Relaxed structures: Xe

In pure Xe, every Xe atom was replaced by Ne, Ar, Kr or Rn. Each began in the structure of Xe, and the atoms and the lattice relaxed within its symmetry.

Xe (Fm-3m), relaxed in rVV10 (Quantum ESPRESSO):
{"group": "Fm-3m", "cell": {"a": 6.035}, "sites": [["Xe", "4a", 0, 0, 0]]}

Ar (Fm-3m), relaxed in HSE06+D3 (VASP):
{"group": "Fm-3m", "cell": {"a": 5.562}, "sites": [["Ar", "4a", 0, 0, 0]]}
